Orthorhombic K2VS2O7 from first principles

The starting structure is that of K2CuP2O7 (P21212), with Cu replaced by V, and P replaced by S.

Method
VASP relaxed the atoms and the lattice in PBE+U, with PBE PAW potentials (O, S, K_sv, V_pv), a 520 eV cutoff, Gaussian smearing of 0.05 eV, U = 3.25 eV on V d and 3×3×4 k-points along the computed cell's own vectors. r2SCAN was run once at that geometry, with no U, from the same starting spins. The spins are collinear and spin–orbit coupling is left out, so no moment has an orbital part. An atom's moment is the part within a sphere round it, so the atoms' moments needn't add up to the cell's. In a test, such moments on V to Ni lay typically 0.2 to 0.4 μB from measured ordered moments. In a test, a search of spin orders like the one below ended with antiparallel spins for three in four known antiferromagnets, and with parallel ones for seven in eight ferromagnets.

Computing times, on virtual CPUs of a shared Intel Xeon server
Method | k-points | Work | Runs | Total CPU time
PBE+U (VASP) | 3×3×4 | 1 cell of 24 atoms, relaxed | 20 | 18 h
r2SCAN (VASP) | 3×3×4 | 1 cell of 24 atoms, fixed geometry | 1 | 81 min
A total includes any relaxation, mostly from another method's geometry, and further runs for band edges, spin states, other properties or references, whose cells and meshes can differ.

A machine-learned potential finds that the relaxed structure, once disturbed, distorts and gains about 222 meV per atom or more. The atoms moved far, or the cell changed much in shape, as it relaxed. So its bonds may not be those of the starting structure. The PBE+U formation energy is against the pure elements, each relaxed by the same method but with no U on V. It includes the fitted corrections of Wang et al. (2021) that the Materials Project uses: −0.687 eV for each O and −1.700 eV for each V. In a test on known compounds, such values lay typically 0.05 eV per atom from measured enthalpies, and over 0.18 in one case of ten. It doesn't show whether the crystal is stable against other compounds.

Structure
The crystal is orthorhombic, P21212 (No. 18), with a = 8.179 Å, b = 8.976 Å, c = 5.398 Å. These and the sites are of the conventional cell, and the computed one has 24 atoms.

Element | Site | Position | Spin moment in PBE+U (μB) | Spin moment in r2SCAN (μB)
O | 2b | 1/2, 0, 0.4580 | 0.01 | 0.02
O | 4c | 0.1800, 0.1019, 0.2737 | 0.00 | 0.00
O | 4c | 0.3463, 0.3034, 0.4532 | 0.00 | 0.00
O | 4c | 0.2128, 0.1115, 0.7155 | 0.00 | 0.00
S | 4c | 0.3099, 0.1379, 0.4745 | 0.01 | 0.01
K | 4c | 0.6755, 0.1328, 0.0078 | 0.00 | 0.00
V | 2a | 0, 0, 0.5180 | 2.71 | 2.64

Results
Net spin moment of the 24-atom cell: PBE+U gives 6.00 μB, r2SCAN gives 5.99 μB
Formation energy: PBE+U gives −1.851 eV/atom
Volume: PBE+U gives 16.51 Å³ per atom

In PBE+U the state given has parallel spins, and a gap at the computed k-points. Its spins started with sizes of 3 μB on V. The crystal was first relaxed from a start with parallel spins, and one other pattern of signs was then tried at that geometry. The first state is the one given. The other had antiparallel spins that cancel, and lay 2 meV per atom of V above it. So small a difference leaves the true order open. The relaxation kept the symmetry of the atoms and their starting spins. Any distortions of under 0.02 Å were then averaged out.